Relaxed structures: MnPt2Al

Films of MnPt2Al with (110) faces were cut to different thicknesses. Each has the bulk's composition, and bare surfaces. The in-plane lattice was held at the bulk's, and all atoms relaxed.

MnPt2Al (P4/mmm), spin-polarized, not the ground state, relaxed in r2SCAN:
{"group": "P4/mmm", "cell": {"a": 2.872, "c": 7.096}, "sites": [["Al", "1d", 0.5, 0.5, 0.5], ["Mn", "1c", 0.5, 0.5, 0], ["Pt", "2g", 0, 0, 0.2686]]}

The (110) surface of MnPt2Al (P4/mmm), 4.0 Å film, spin-polarized, not the ground state, relaxed in PBEsol:
8
Lattice="7.0436 0 0 0 4.0247 0 0 0 15.0123" pbc="T T F"
Al 3.522 0 6.331
Mn 0 0 6.534
Pt 1.953 2.012 6.571
Pt 5.09 2.012 6.571
Pt 1.953 0 8.442
Pt 5.09 0 8.442
Mn 0 2.012 8.478
Al 3.522 2.012 8.682

The (110) surface of MnPt2Al (P4/mmm), 4.0 Å film, spin-polarized, not the ground state, relaxed in r2SCAN:
8
Lattice="7.0965 0 0 0 4.061 0 0 0 15.0123" pbc="T T F"
Al 3.548 0 6.344
Mn 0 0 6.509
Pt 2.004 2.031 6.556
Pt 5.092 2.031 6.556
Pt 2.004 0 8.457
Pt 5.092 0 8.457
Mn 0 2.031 8.503
Al 3.548 2.031 8.668

The (110) surface of MnPt2Al (P4/mmm), 8.0 Å film, spin-polarized, not the ground state, relaxed in PBEsol:
16
Lattice="7.0436 0 0 0 4.0247 0 0 0 19.037" pbc="T T F"
Al 3.522 0 6.275
Mn 0 0 6.442
Pt 1.974 2.012 6.6
Pt 5.07 2.012 6.6
Mn 0 2.012 8.446
Pt 1.8 0 8.532
Pt 5.244 0 8.532
Al 3.522 2.012 8.54
Al 3.522 0 10.497
Pt 1.8 2.012 10.505
Pt 5.244 2.012 10.505
Mn 0 0 10.591
Pt 1.974 0 12.437
Pt 5.07 0 12.437
Mn 0 2.012 12.595
Al 3.522 2.012 12.762

The (110) surface of MnPt2Al (P4/mmm), 8.0 Å film, spin-polarized, not the ground state, relaxed in r2SCAN:
16
Lattice="7.0965 0 0 0 4.061 0 0 0 19.037" pbc="T T F"
Al 3.548 0 6.263
Mn 0 0 6.407
Pt 2.038 2.031 6.568
Pt 5.059 2.031 6.568
Mn 0 2.031 8.434
Pt 1.854 0 8.519
Pt 5.243 0 8.519
Al 3.548 2.031 8.539
Al 3.548 0 10.498
Pt 1.854 2.031 10.518
Pt 5.243 2.031 10.518
Mn 0 0 10.603
Pt 2.038 0 12.469
Pt 5.059 0 12.469
Mn 0 2.031 12.63
Al 3.548 2.031 12.774

The (110) surface of MnPt2Al (P4/mmm), 12.1 Å film, spin-polarized, not the ground state, relaxed in PBEsol:
24
Lattice="7.0436 0 0 0 4.0247 0 0 0 23.0617" pbc="T T F"
Al 3.522 0 6.239
Mn 0 0 6.428
Pt 1.978 2.012 6.585
Pt 5.065 2.012 6.585
Mn 0 2.012 8.43
Pt 1.812 0 8.535
Pt 5.231 0 8.535
Al 3.522 2.012 8.511
Mn 0 0 10.513
Al 3.522 0 10.506
Pt 1.853 2.012 10.53
Pt 5.19 2.012 10.53
Pt 1.853 0 12.532
Pt 5.19 0 12.532
Mn 0 2.012 12.549
Al 3.522 2.012 12.555
Pt 1.812 2.012 14.527
Pt 5.231 2.012 14.527
Mn 0 0 14.631
Al 3.522 0 14.551
Pt 1.978 0 16.477
Pt 5.065 0 16.477
Mn 0 2.012 16.633
Al 3.522 2.012 16.823

The (110) surface of MnPt2Al (P4/mmm), 12.1 Å film, spin-polarized, not the ground state, relaxed in r2SCAN:
24
Lattice="7.0965 0 0 0 4.061 0 0 0 23.0617" pbc="T T F"
Al 3.548 0 6.213
Mn 0 0 6.372
Pt 2.031 2.031 6.537
Pt 5.066 2.031 6.537
Mn 0 2.031 8.404
Pt 1.873 0 8.509
Pt 5.224 0 8.509
Al 3.548 2.031 8.487
Mn 0 0 10.499
Al 3.548 0 10.498
Pt 1.905 2.031 10.525
Pt 5.192 2.031 10.525
Pt 1.905 0 12.537
Pt 5.192 0 12.537
Mn 0 2.031 12.563
Al 3.548 2.031 12.564
Al 3.548 0 14.575
Pt 1.873 2.031 14.552
Pt 5.224 2.031 14.552
Mn 0 0 14.657
Pt 2.031 0 16.525
Pt 5.066 0 16.525
Mn 0 2.031 16.69
Al 3.548 2.031 16.849

The (110) surface of MnPt2Al (P4/mmm), 16.1 Å film, spin-polarized, not the ground state, relaxed in PBEsol:
32
Lattice="7.0436 0 0 0 4.0247 0 0 0 27.0864" pbc="T T F"
Al 3.522 0 6.246
Mn 0 0 6.428
Pt 1.976 2.012 6.59
Pt 5.068 2.012 6.59
Mn 0 2.012 8.426
Pt 1.811 0 8.54
Pt 5.233 0 8.54
Al 3.522 2.012 8.513
Mn 0 0 10.51
Al 3.522 0 10.5
Pt 1.847 2.012 10.536
Pt 5.197 2.012 10.536
Pt 1.855 0 12.541
Pt 5.189 0 12.541
Mn 0 2.012 12.534
Al 3.522 2.012 12.53
Pt 1.855 2.012 14.546
Pt 5.189 2.012 14.546
Mn 0 0 14.553
Al 3.522 0 14.556
Pt 1.847 0 16.55
Pt 5.197 0 16.55
Mn 0 2.012 16.576
Al 3.522 2.012 16.587
Pt 1.811 2.012 18.546
Pt 5.233 2.012 18.546
Al 3.522 0 18.573
Mn 0 0 18.66
Pt 1.976 0 20.496
Pt 5.068 0 20.496
Mn 0 2.012 20.658
Al 3.522 2.012 20.84

The (110) surface of MnPt2Al (P4/mmm), 16.1 Å film, spin-polarized, not the ground state, relaxed in r2SCAN:
32
Lattice="7.0965 0 0 0 4.061 0 0 0 27.0864" pbc="T T F"
Al 3.548 0 6.194
Mn 0 0 6.343
Pt 2.032 2.031 6.516
Pt 5.064 2.031 6.516
Mn 0 2.031 8.374
Pt 1.869 0 8.492
Pt 5.227 0 8.492
Al 3.548 2.031 8.463
Mn 0 0 10.476
Al 3.548 0 10.47
Pt 1.903 2.031 10.511
Pt 5.193 2.031 10.511
Pt 1.909 0 12.533
Pt 5.188 0 12.533
Mn 0 2.031 12.527
Al 3.548 2.031 12.52
Mn 0 0 14.559
Al 3.548 0 14.567
Pt 1.909 2.031 14.554
Pt 5.188 2.031 14.554
Pt 1.903 0 16.576
Pt 5.193 0 16.576
Mn 0 2.031 16.611
Al 3.548 2.031 16.616
Al 3.548 0 18.623
Pt 1.869 2.031 18.594
Pt 5.227 2.031 18.594
Mn 0 0 18.712
Pt 2.032 0 20.57
Pt 5.064 0 20.57
Mn 0 2.031 20.744
Al 3.548 2.031 20.893
